Relaxed structures: Ba3ZrNbSnO9

In Ba3ZrNbSnO9, every Nb atom was replaced by Ru, Hf or Pb. Each began in the structure of Ba3ZrNbSnO9, and the atoms and the lattice relaxed within its symmetry.

Ba3ZrNbSnO9 (Amm2), relaxed in PBE (GPAW):
{"group": "Amm2", "cell": {"a": 4.179, "b": 5.906, "c": 17.697}, "sites": [["Ba", "2b", 0.5, 0, 0.3345], ["Ba", "2b", 0.5, 0, 0.6669], ["Ba", "2b", 0.5, 0, 0.998], ["Nb", "2a", 0, 0, 0.8323], ["O", "2b", 0.5, 0, 0.168], ["O", "2b", 0.5, 0, 0.4984], ["O", "2b", 0.5, 0, 0.8332], ["O", "4d", 0, 0.2455, 0.7522], ["O", "4d", 0, 0.2478, 0.583], ["O", "4d", 0, 0.2479, 0.9158], ["Sn", "2a", 0, 0, 0.4996], ["Zr", "2a", 0, 0, 0.1671]]}
